Relaxed structures: Au6InSb

A uniaxial stress strained Au6InSb along [100]. Positive strain is tensile. Indices refer to the conventional cell of the ordered crystal (Pmm2). The atoms and the rest of the lattice relaxed, so that the only stress is the imposed one.

Au6InSb (Pmm2), relaxed in PBEsol:
{"group": "Pmm2", "cell": {"a": 4.871, "b": 5.922, "c": 5.092}, "sites": [["Au", "1a", 0, 0, 0.8279], ["Au", "1d", 0.5, 0.5, 0.1633], ["Au", "2g", 0, 0.252, 0.3375], ["Au", "2h", 0.5, 0.2562, 0.6641], ["In", "1b", 0, 0.5, 0.8346], ["Sb", "1c", 0.5, 0, 0.1709]]}

Au6InSb (Pmm2), -3% uniaxial strain along [100], relaxed in r2SCAN:
{"group": "Pmm2", "cell": {"a": 4.806, "b": 6.08, "c": 5.172}, "sites": [["Au", "1a", 0, 0, 0.8262], ["Au", "1d", 0.5, 0.5, 0.1566], ["Au", "2g", 0, 0.2548, 0.339], ["Au", "2h", 0.5, 0.2571, 0.6638], ["In", "1b", 0, 0.5, 0.8346], ["Sb", "1c", 0.5, 0, 0.1769]]}

Au6InSb (Pmm2), -3% uniaxial strain along [100], relaxed in PBEsol:
{"group": "Pmm2", "cell": {"a": 4.724, "b": 6.006, "c": 5.169}, "sites": [["Au", "1a", 0, 0, 0.8217], ["Au", "1d", 0.5, 0.5, 0.1659], ["Au", "2g", 0, 0.2532, 0.3376], ["Au", "2h", 0.5, 0.2561, 0.6657], ["In", "1b", 0, 0.5, 0.8368], ["Sb", "1c", 0.5, 0, 0.1687]]}

Au6InSb (Pmm2), -1.5% uniaxial strain along [100], relaxed in r2SCAN:
{"group": "Pmm2", "cell": {"a": 4.88, "b": 6.023, "c": 5.14}, "sites": [["Au", "1a", 0, 0, 0.8294], ["Au", "1d", 0.5, 0.5, 0.1542], ["Au", "2g", 0, 0.2537, 0.3392], ["Au", "2h", 0.5, 0.2574, 0.6623], ["In", "1b", 0, 0.5, 0.8343], ["Sb", "1c", 0.5, 0, 0.1791]]}

Au6InSb (Pmm2), -1.5% uniaxial strain along [100], relaxed in PBEsol:
{"group": "Pmm2", "cell": {"a": 4.797, "b": 5.966, "c": 5.125}, "sites": [["Au", "1a", 0, 0, 0.8254], ["Au", "1d", 0.5, 0.5, 0.1643], ["Au", "2g", 0, 0.2526, 0.3376], ["Au", "2h", 0.5, 0.2561, 0.6648], ["In", "1b", 0, 0.5, 0.8355], ["Sb", "1c", 0.5, 0, 0.1699]]}

Au6InSb (Pmm2), +1.5% uniaxial strain along [100], relaxed in r2SCAN:
{"group": "Pmm2", "cell": {"a": 5.029, "b": 5.949, "c": 5.079}, "sites": [["Au", "1a", 0, 0, 0.836], ["Au", "1d", 0.5, 0.5, 0.1497], ["Au", "2g", 0, 0.2522, 0.3416], ["Au", "2h", 0.5, 0.2577, 0.6582], ["In", "1b", 0, 0.5, 0.8358], ["Sb", "1c", 0.5, 0, 0.179]]}

Au6InSb (Pmm2), +1.5% uniaxial strain along [100], relaxed in PBEsol:
{"group": "Pmm2", "cell": {"a": 4.944, "b": 5.886, "c": 5.063}, "sites": [["Au", "1a", 0, 0, 0.8303], ["Au", "1d", 0.5, 0.5, 0.1623], ["Au", "2g", 0, 0.2515, 0.338], ["Au", "2h", 0.5, 0.2561, 0.6631], ["In", "1b", 0, 0.5, 0.8348], ["Sb", "1c", 0.5, 0, 0.1704]]}

Au6InSb (Pmm2), +3% uniaxial strain along [100], relaxed in r2SCAN:
{"group": "Pmm2", "cell": {"a": 5.103, "b": 5.923, "c": 5.047}, "sites": [["Au", "1a", 0, 0, 0.8396], ["Au", "1d", 0.5, 0.5, 0.1479], ["Au", "2g", 0, 0.2516, 0.3442], ["Au", "2h", 0.5, 0.2575, 0.6554], ["In", "1b", 0, 0.5, 0.8384], ["Sb", "1c", 0.5, 0, 0.1749]]}

Au6InSb (Pmm2), +3% uniaxial strain along [100], relaxed in PBEsol:
{"group": "Pmm2", "cell": {"a": 5.017, "b": 5.86, "c": 5.034}, "sites": [["Au", "1a", 0, 0, 0.8327], ["Au", "1d", 0.5, 0.5, 0.1614], ["Au", "2g", 0, 0.2511, 0.3387], ["Au", "2h", 0.5, 0.256, 0.6621], ["In", "1b", 0, 0.5, 0.8351], ["Sb", "1c", 0.5, 0, 0.1692]]}

Au6InSb (Pmm2), +3% uniaxial strain along [100], other dimensions held, relaxed in r2SCAN:
{"group": "Pmm2", "cell": {"a": 5.103, "b": 5.978, "c": 5.109}, "sites": [["Au", "1a", 0, 0, 0.8409], ["Au", "1d", 0.5, 0.5, 0.1401], ["Au", "2g", 0, 0.2516, 0.3465], ["Au", "2h", 0.5, 0.259, 0.6519], ["In", "1b", 0, 0.5, 0.8395], ["Sb", "1c", 0.5, 0, 0.1827]]}

Au6InSb (Pmm2), +3% uniaxial strain along [100], other dimensions held, relaxed in PBEsol:
{"group": "Pmm2", "cell": {"a": 5.017, "b": 5.919, "c": 5.095}, "sites": [["Au", "1a", 0, 0, 0.8316], ["Au", "1d", 0.5, 0.5, 0.1603], ["Au", "2g", 0, 0.2513, 0.3395], ["Au", "2h", 0.5, 0.2568, 0.6614], ["In", "1b", 0, 0.5, 0.8356], ["Sb", "1c", 0.5, 0, 0.1706]]}
